Relaxed structures: CoCuAl

Films of CoCuAl with (100) faces were cut to different thicknesses. Each has the bulk's composition, and bare surfaces. The in-plane lattice was held at the bulk's, and all atoms relaxed.

CoCuAl (I4mm), relaxed in PBE (VASP):
{"group": "I4mm", "cell": {"a": 2.868, "c": 8.742}, "sites": [["Al", "2a", 0, 0, 0.992], ["Co", "2a", 0, 0, 0.3394], ["Cu", "2a", 0, 0, 0.6686]]}

The (100) surface of CoCuAl (I4mm), 4.3 Å film, relaxed in PBE (VASP):
9
Lattice="8.7416 0 0 0 2.8679 0 0 0 15.8667" pbc="T T F"
Cu 1.515 1.434 6.374
Al 4.213 1.434 6.486
Co 7.369 1.434 6.766
Al 0.19 0 7.933
Co 2.867 0 7.933
Cu 5.716 0 7.933
Co 7.369 1.434 9.1
Al 4.213 1.434 9.381
Cu 1.515 1.434 9.492

The (100) surface of CoCuAl (I4mm), 5.7 Å film, relaxed in PBE (VASP):
12
Lattice="8.7416 0 0 0 2.8679 0 0 0 17.3" pbc="T T F"
Cu 1.851 1.434 6.562
Al 4.43 1.434 6.662
Co 6.853 1.434 6.685
Al 8.646 0 7.4
Co 3.135 0 8.145
Cu 5.68 0 8.289
Cu 1.309 1.434 9.011
Co 7.506 1.434 9.155
Al 4.275 1.434 9.9
Al 0.06 0 10.638
Co 2.482 0 10.615
Cu 6.222 0 10.738

The (100) surface of CoCuAl (I4mm), 7.2 Å film, relaxed in PBE (VASP):
15
Lattice="8.7416 0 0 0 2.8679 0 0 0 18.7333" pbc="T T F"
Cu 1.444 1.434 6.404
Al 4.522 1.434 6.511
Co 7.152 1.434 6.69
Co 2.965 0 7.705
Al 8.74 0 7.834
Cu 5.798 0 8.134
Cu 1.521 1.434 9.367
Al 4.054 1.434 9.367
Co 7.487 1.434 9.367
Cu 5.798 0 10.599
Al 8.74 0 10.9
Co 2.965 0 11.029
Co 7.152 1.434 12.044
Al 4.522 1.434 12.222
Cu 1.444 1.434 12.329
